Crystal record: YInP2 (P4/mmm)

This crystal was modelled from ScN (Fm-3m) by replacing 50% of the Sc by In in an ordered pattern, then replacing N by P, then replacing Sc by Y.

Our DFT code relaxed the cell in r2SCAN, with our DFT code's soft PAW datasets, plane waves to 500 eV, Gaussian smearing of 0.1 eV. A copy was also relaxed with PBEsol (VASP), the machine-learned potential SevenNet-l3i5 and rVV10 (our DFT code).

Computing times, on virtual CPUs of a shared Intel Xeon (Granite Rapids) server
Method | k-points | One run
r2SCAN (our DFT code) | 9×9×7 | 34 s on 1 CPU
r2SCAN (VASP) | 9×9×7 | not given
PBEsol (VASP) | 9×9×7 | not given
rVV10 (our DFT code) | 9×9×7 | 7.7 s on 1 CPU
r2SCAN (our DFT code, second run) | 9×9×7 | 20 s on 1 CPU
SevenNet-l3i5 | n/a | under 1 s on 1 CPU
One run is the wall time to compute the 4-atom cell from scratch, at fixed geometry with those k-points, plus any analysis of its bands, orbitals and charges, which differs between methods.

The formation energy's elemental references include orthorhombic P. The Fermi velocity is from interpolated bands, which at times puts it 10 to 20% too low. The density of states is a broadened average over interpolated bands, and can be 20% or more from the value at the Fermi level itself.

Property | r2SCAN | PBEsol | SevenNet-l3i5 | rVV10
Formation energy (eV/atom) | −0.906 | −0.748 | −0.774 | −0.738
Volume per atom (Å³) | 22.28 | 21.66 | 22.17 | 23.00
Bulk modulus (GPa) | n/a | n/a | 79 | 74
Density of states at E_F (states/eV per atom) | 0.33 | 0.36 | n/a | 0.40
Shear modulus (GPa) | n/a | n/a | 29 | 38
Debye temperature from elasticity (K) | n/a | n/a | 286 | 328
Highest phonon at Γ (cm⁻¹) | n/a | 283 | 271 | 258
Mean Fermi velocity (10⁵ m/s) | 5.4 | 5.5 | n/a | 5.2

It has no band gap in r2SCAN, and the states at the Fermi level are mainly P p.

At 0 K, PBEsol finds no imaginary vibration at the zone centre, though SevenNet-l3i5 finds it unstable, with imaginary vibration in a supercell of 32 atoms (down to 62i cm⁻¹).

The crystal is tetragonal (P4/mmm). Its primitive cell in extended XYZ format, in Å:
4
Lattice="0 -2.7964 -2.7964 0 2.7964 -2.7964 5.6994 0 0" pbc="T T T"
P 2.85 0 0
P 0 0 -2.796
Y 0 0 0
In 2.85 0 -2.796